In8GaSn6 (R-3)

The starting structure is a calculated one from the Alexandria database (agm006035439).

How was it computed?
We optimised the atoms and lattice with plane-wave PBEsol in our DFT code, keeping the symmetry. We then ran the hybrid HSE06 (our DFT code) on the result. For comparison we relaxed it with the machine-learned potential PET-OMAD-S and r2SCAN (our DFT code).

Computing times, on virtual CPUs of a shared AMD EPYC server
Method | k-points | One run
PBEsol (our DFT code) | 5×5×5 | 86 s on 1 CPU
r2SCAN (our DFT code) | 5×5×5 | 78 s on 1 CPU
r2SCAN (VASP) | 5×5×5 | not given
HSE06 (our DFT code) | 5×5×5 | 59 s on 12 CPUs
HISS (our DFT code) | 5×5×5 | 83 s on 12 CPUs
PET-OMAD-S | n/a | under 1 s on 1 CPU
One run is the wall time to compute the 15-atom cell from scratch, at fixed geometry with those k-points, plus any analysis of its bands, orbitals and charges, which differs between methods.

HSE06 tends to make a metal's bands too wide and its moments too large, so a GGA is often nearer to measurement. The density of states is a broadened average over interpolated bands, and can be 20% or more from the value at the Fermi level itself.

Where are the atoms?
data_In8GaSn6
_symmetry_space_group_name_H-M 'R-3'
_symmetry_Int_Tables_number 148
_cell_length_a 8.438
_cell_length_b 8.438
_cell_length_c 18.985
_cell_angle_alpha 90
_cell_angle_beta 90
_cell_angle_gamma 120
loop_
_atom_site_label
_atom_site_fract_x
_atom_site_fract_y
_atom_site_fract_z
Ga1 0 0 0
In1 0 0 0.4215
In2 0.0597 0.2485 0.1398
Sn1 0.2736 0.0472 0.3012

What does the calculation predict?
Property | Method and value
Formation energy (eV/atom) | PBEsol gives 0.028, PET-OMAD-S gives 0.031, r2SCAN gives 0.109
Volume per atom (Å³) | PBEsol gives 26.01, PET-OMAD-S gives 25.78, r2SCAN gives 27.48
Bulk modulus (GPa) | PET-OMAD-S gives 44
Density of states within 0.4 eV of E_F (states/eV per atom) | PBEsol gives 0.46, HSE06 gives 0.40, r2SCAN gives 0.42
Highest phonon at Γ (cm⁻¹) | PBEsol gives 132, PET-OMAD-S gives 127, r2SCAN gives 148

It has no band gap in PBEsol, and the states at the Fermi level are mainly Sn p and In p. It has none in HSE06 or HISS either.

What is known of its stability?
At 0 K, PBEsol finds almost no stiffness against one strain. In PBEsol it is unstable against its elements.